Relaxed structures: MoRu4Co3

In MoRu4Co3, one Mo atom in 4 was replaced by Ta or W. All runs used one cell of 32 atoms, in which the atoms and the lattice relaxed.

Ta substituting for Mo in MoRu4Co3 (Cmm2), 1 in 4, spin-polarized, relaxed in r2SCAN:
{"group": "Fmm2", "cell": {"a": 10.68, "b": 16.677, "c": 9.216}, "sites": [["Co", "8c", 0, 0.2496, 0.9163], ["Co", "8d", 0.1251, 0, 0.6665], ["Co", "8d", 0.1266, 0, 0.1641], ["Co", "8d", 0.2484, 0, 0.9154], ["Co", "16e", 0.1254, 0.2497, 0.1642], ["Mo", "4a", 0, 0, 0.9214], ["Mo", "8b", 0.25, 0.25, 0.4215], ["Ru", "8c", 0, 0.1272, 0.0866], ["Ru", "8c", 0, 0.13, 0.5865], ["Ru", "16e", 0.1249, 0.1252, 0.8309], ["Ru", "16e", 0.1257, 0.127, 0.3308], ["Ru", "16e", 0.2495, 0.122, 0.5855], ["Ta", "4a", 0, 0, 0.4196]]}

Ta substituting for Mo in MoRu4Co3 (Cmm2), 1 in 4, spin-polarized, relaxed in PBEsol:
{"group": "Fmm2", "cell": {"a": 10.556, "b": 16.541, "c": 9.151}, "sites": [["Co", "8c", 0, 0.2499, 0.9184], ["Co", "8d", 0.1291, 0, 0.163], ["Co", "8d", 0.1291, 0, 0.6663], ["Co", "8d", 0.2485, 0, 0.9185], ["Co", "16e", 0.1224, 0.2497, 0.1644], ["Mo", "4a", 0, 0, 0.9194], ["Mo", "8b", 0.25, 0.25, 0.4202], ["Ru", "8c", 0, 0.1267, 0.086], ["Ru", "8c", 0, 0.1286, 0.5867], ["Ru", "16e", 0.125, 0.1253, 0.8305], ["Ru", "16e", 0.1257, 0.1265, 0.3303], ["Ru", "16e", 0.2497, 0.1231, 0.5857], ["Ta", "4a", 0, 0, 0.4189]]}

W substituting for Mo in MoRu4Co3 (Cmm2), 1 in 4, spin-polarized, relaxed in r2SCAN:
{"group": "Fmm2", "cell": {"a": 10.663, "b": 16.627, "c": 9.211}, "sites": [["Co", "8c", 0, 0.25, 0.4161], ["Co", "8d", 0.1249, 0, 0.1651], ["Co", "8d", 0.125, 0, 0.664], ["Co", "8d", 0.2498, 0, 0.4164], ["Co", "16e", 0.125, 0.25, 0.1647], ["Mo", "4a", 0, 0, 0.9211], ["Mo", "8b", 0.25, 0.25, 0.4214], ["Ru", "8c", 0, 0.1277, 0.0859], ["Ru", "8c", 0, 0.128, 0.5862], ["Ru", "16e", 0.1251, 0.125, 0.8306], ["Ru", "16e", 0.1251, 0.1252, 0.3305], ["Ru", "16e", 0.2499, 0.1224, 0.0861], ["W", "4a", 0, 0, 0.4209]]}

W substituting for Mo in MoRu4Co3 (Cmm2), 1 in 4, spin-polarized, relaxed in PBEsol:
{"group": "Fmm2", "cell": {"a": 10.542, "b": 16.507, "c": 9.145}, "sites": [["Co", "8c", 0, 0.25, 0.9178], ["Co", "8d", 0.1273, 0, 0.165], ["Co", "8d", 0.1278, 0, 0.6644], ["Co", "8d", 0.2498, 0, 0.4182], ["Co", "16e", 0.1224, 0.25, 0.1649], ["Mo", "4a", 0, 0, 0.9202], ["Mo", "8b", 0.25, 0.25, 0.4204], ["Ru", "8c", 0, 0.1271, 0.0857], ["Ru", "8c", 0, 0.1273, 0.5861], ["Ru", "16e", 0.1251, 0.1249, 0.8303], ["Ru", "16e", 0.1252, 0.1252, 0.3302], ["Ru", "16e", 0.2498, 0.1231, 0.0859], ["W", "4a", 0, 0, 0.42]]}
